RhZnAl4 (I41/amd)

RhZnAl4 was derived from NiZnAl4 (I41/amd) by replacing Ni by Rh.

How was it computed?
Structure relaxed by r2SCAN in a DFT program. Relaxed separately: PBEsol and the machine-learned potential SevenNet-0.

Computing times, on virtual CPUs of a shared AMD EPYC server
Method | k-points | One run
r2SCAN | 7×7×7 | 65 s on 1 CPU
PBEsol | 7×7×7 | 33 s on 1 CPU
r2SCAN+rVV10 | 7×7×7 | 52 s on 1 CPU
HSE06 | 7×7×7 | 2.4 min on 8 CPUs
HISS | 7×7×7 | 2.3 min on 8 CPUs
SevenNet-0 | n/a | under 1 s on 1 CPU
One run is the wall time to compute the 12-atom cell from scratch, at fixed geometry with those k-points, plus any analysis of its bands, orbitals and charges, which differs between methods.

The resistivity is only the part that phonons cause in a perfect, ordered crystal, by the Boltzmann equation with harmonic phonons and no thermal expansion. In tests, half of 74 compounds measured 1.1 to 2 times r2SCAN's value, or 1.2 to 2.1 times PBEsol's, in part from their defects. A quarter measured more, carbides often several times as much, and a few about a third less than was computed. The mean over directions is the inverse of the mean conductivity, and is near a polycrystal's value.

What does the calculation predict?
Property | r2SCAN | PBEsol | SevenNet-0
Formation energy (eV/atom) | −0.410 | −0.359 | −0.432
Volume per atom (Å³) | 16.96 | 16.86 | 17.86
Resistivity from phonons at 300 K (mean over directions), in μΩ cm | 10.52 | 10.11 | n/a
Bulk modulus (GPa) | n/a | 100 | n/a

It has no band gap in r2SCAN. It has none in HSE06 or HISS either.

What is known of its stability?
At 0 K, r2SCAN finds no imaginary vibration in a supercell of 96 atoms, though SevenNet-0 finds almost no stiffness against one strain.

Where are the atoms?
The crystal is tetragonal (I41/amd). Its primitive cell in POSCAR format:
RhZnAl4
1.0
-2.9471 2.9471 5.8572
2.9471 -2.9471 5.8572
2.9471 2.9471 -5.8572
Al Rh Zn
8 2 2
Direct
0.375 0.8633 0.9883
0.375 0.3867 0.5117
0.6133 0.125 0.9883
0.1367 0.125 0.5117
0.875 0.3867 0.0117
0.875 0.8633 0.4883
0.1367 0.625 0.0117
0.6133 0.625 0.4883
0.25 0.75 0.5
0.5 0.5 0
0 0 0
0.75 0.25 0.5